Crystal record: Ba3SrSi2S8 (C2)

Ba3SrSi2S8 was derived from Sr2SnS4 (Ama2) by replacing 75% of the Sr by Ba in an ordered pattern, then replacing Sn by Si.

Method
The geometry is from r2SCAN (500 eV cutoff) under symmetry constraints. Values from the hybrid HSE06, PBEsol and the machine-learned potential PET-OMat-S follow a separate relaxation.

Computing times, on virtual CPUs of a shared AMD EPYC server
Method | k-points | One run
r2SCAN | 3×4×4 | 89 s on 1 CPU
PBEsol | 3×4×4 | 54 s on 1 CPU
r2SCAN+SOC | 3×4×4 | 79 s on 2 CPUs
HSE06 | 2×3×3 | 2 min on 1 CPU
HISS | 2×3×3 | 1.9 min on 1 CPU
PET-OMat-S | n/a | under 1 s on 1 CPU
One run is the wall time to compute the 14-atom cell from scratch, at fixed geometry with those k-points, plus any analysis of its bands, orbitals and charges, which differs between methods. Semilocal runs correct the energies, forces and stresses of HSE06 and HISS for a coarse k-mesh, and a single run's time leaves them out.

The formation energy's elemental references include the S8 molecule. The HSE06 k-mesh is coarse, which can put its gap about 0.05 eV off.

Structure
The crystal is monoclinic, C2 (No. 5), with a = 10.482 Å, b = 7.484 Å, c = 9.918 Å, β = 91.2°. Its sites are S 4c (0.0877, 0.843, 0.238), 4c (0.0878, 0.260, 0.754), 4c (0.2802, 0.134, 0.071), 4c (0.2868, 0.129, 0.424); Sr 2a (0, 0.035, 0); Ba 2b (0, 0.005, 1/2), 4c (0.1787, 0.461, 0.246); Si 4c (0.2292, 0.470, 0.755). Sr has 6 S at 2.90 to 3.12 Å; Si has 4 S at 2.12 to 2.16 Å.

Properties
Property | r2SCAN | HSE06 | PBEsol | PET-OMat-S
Band gap (eV) | 3.50 | 4.14 | 3.02 | n/a
Formation energy (eV/atom) | −1.849 | −1.751 | −1.637 | −1.578
Volume per atom (Å³) | 27.78 | 27.85 | 26.65 | 28.40
Mean static permittivity | 10.4 | n/a | 10.9 | n/a
Bulk modulus (GPa) | n/a | 33 | 35 | 30
Harmonic-mean electron mass (m_e) | 0.946 | 0.917 | 0.922 | n/a
Long-wavelength refractive index | 2.08 | n/a | 2.21 | n/a
Shear modulus (GPa) | n/a | 16 | 17 | 14
Debye temperature from elasticity (K) | n/a | 237 | 239 | 223

In r2SCAN the gap is indirect; the valence edge is mainly S p.

Stability
At 0 K, r2SCAN finds no imaginary vibration at the zone centre.